Relaxed structures: Fe2Ni2Al

In Fe2Ni2Al, every Al atom was replaced by Ga, In or Tl. Each began in the structure of Fe2Ni2Al, and the atoms and the lattice relaxed within its symmetry.

Fe2Ni2Al (R-3m), spin-polarized, relaxed in optB86b-vdW (VASP):
{"group": "R-3m", "cell": {"a": 3.983, "c": 12.504}, "sites": [["Al", "3a", 0, 0, 0], ["Fe", "6c", 0, 0, 0.2004], ["Ni", "6c", 0, 0, 0.3999]]}

Fe2Ni2Al (R-3m), spin-polarized, relaxed in TM (VASP):
{"group": "R-3m", "cell": {"a": 3.967, "c": 12.469}, "sites": [["Al", "3a", 0, 0, 0], ["Fe", "6c", 0, 0, 0.2009], ["Ni", "6c", 0, 0, 0.3996]]}

Fe2Ni2Al (R-3m), spin-polarized, relaxed in HSE06 (our DFT code):
{"group": "R-3m", "cell": {"a": 4.013, "c": 12.962}, "sites": [["Al", "3a", 0, 0, 0], ["Fe", "6c", 0, 0, 0.2028], ["Ni", "6c", 0, 0, 0.3961]]}

Fe2Ni2Al (R-3m), spin-polarized, relaxed in HSE12s (our DFT code) (doubtful):
{"group": "R-3m", "cell": {"a": 4.075, "c": 12.942}, "sites": [["Al", "3a", 0, 0, 0], ["Fe", "6c", 0, 0, 0.2036], ["Ni", "6c", 0, 0, 0.3976]]}

Fe2Ni2Ga (R-3m), spin-polarized, relaxed in PBEsol (our DFT code):
{"group": "R-3m", "cell": {"a": 3.967, "c": 12.419}, "sites": [["Fe", "6c", 0, 0, 0.1999], ["Ga", "3a", 0, 0, 0], ["Ni", "6c", 0, 0, 0.4]]}

Fe2Ni2Ga (R-3m), spin-polarized, relaxed in HSE12s (our DFT code) (doubtful):
{"group": "R-3m", "cell": {"a": 4.085, "c": 12.953}, "sites": [["Fe", "6c", 0, 0, 0.2032], ["Ga", "3a", 0, 0, 0], ["Ni", "6c", 0, 0, 0.3983]]}

Fe2Ni2In (R-3m), spin-polarized, relaxed in PBEsol (our DFT code):
{"group": "R-3m", "cell": {"a": 4.082, "c": 13.069}, "sites": [["Fe", "6c", 0, 0, 0.2031], ["In", "3a", 0, 0, 0], ["Ni", "6c", 0, 0, 0.4088]]}

Fe2Ni2In (R-3m), spin-polarized, relaxed in HSE12s (our DFT code) (doubtful):
{"group": "R-3m", "cell": {"a": 4.27, "c": 13.44}, "sites": [["Fe", "6c", 0, 0, 0.2044], ["In", "3a", 0, 0, 0], ["Ni", "6c", 0, 0, 0.4063]]}

Fe2Ni2Tl (R-3m), spin-polarized, unstable to distortion according to a learned potential, relaxed in PBEsol (our DFT code):
{"group": "R-3m", "cell": {"a": 4.095, "c": 13.404}, "sites": [["Fe", "6c", 0, 0, 0.202], ["Ni", "6c", 0, 0, 0.4119], ["Tl", "3a", 0, 0, 0]]}

Fe2Ni2Tl (R-3m), spin-polarized, unstable to distortion according to a learned potential, relaxed in optB86b-vdW (VASP):
{"group": "R-3m", "cell": {"a": 4.122, "c": 13.542}, "sites": [["Fe", "6c", 0, 0, 0.2019], ["Ni", "6c", 0, 0, 0.4123], ["Tl", "3a", 0, 0, 0]]}

Fe2Ni2Tl (R-3m), spin-polarized, unstable to distortion according to a learned potential, relaxed in TM (VASP):
{"group": "R-3m", "cell": {"a": 4.116, "c": 13.339}, "sites": [["Fe", "6c", 0, 0, 0.2031], ["Ni", "6c", 0, 0, 0.4105], ["Tl", "3a", 0, 0, 0]]}

Fe2Ni2Tl (R-3m), spin-polarized, unstable to distortion according to a learned potential, relaxed in HSE06 (our DFT code):
{"group": "R-3m", "cell": {"a": 4.12, "c": 14.285}, "sites": [["Fe", "6c", 0, 0, 0.2037], ["Ni", "6c", 0, 0, 0.4176], ["Tl", "3a", 0, 0, 0]]}

Fe2Ni2Tl (R-3m), spin-polarized, unstable to distortion according to a learned potential, relaxed in HSE12s (our DFT code):
{"group": "R-3m", "cell": {"a": 4.216, "c": 14.918}, "sites": [["Fe", "6c", 0, 0, 0.1985], ["Ni", "6c", 0, 0, 0.4113], ["Tl", "3a", 0, 0, 0]]}

Fe2Ni2Ga (R-3m), held on the lattice of Fe2Ni2Al, spin-polarized, relaxed in r2SCAN (our DFT code):
{"group": "R-3m", "cell": {"a": 3.99, "c": 12.639}, "sites": [["Fe", "6c", 0, 0, 0.2018], ["Ga", "3a", 0, 0, 0], ["Ni", "6c", 0, 0, 0.3994]]}

Fe2Ni2Ga (R-3m), held on the lattice of Fe2Ni2Al, spin-polarized, relaxed in PBEsol (our DFT code):
{"group": "R-3m", "cell": {"a": 3.96, "c": 12.426}, "sites": [["Fe", "6c", 0, 0, 0.1999], ["Ga", "3a", 0, 0, 0], ["Ni", "6c", 0, 0, 0.4]]}

Fe2Ni2Ga (R-3m), held on the lattice of Fe2Ni2Al, spin-polarized, relaxed in HSE12s (our DFT code) (doubtful):
{"group": "R-3m", "cell": {"a": 4.074, "c": 12.947}, "sites": [["Fe", "6c", 0, 0, 0.2032], ["Ga", "3a", 0, 0, 0], ["Ni", "6c", 0, 0, 0.3982]]}
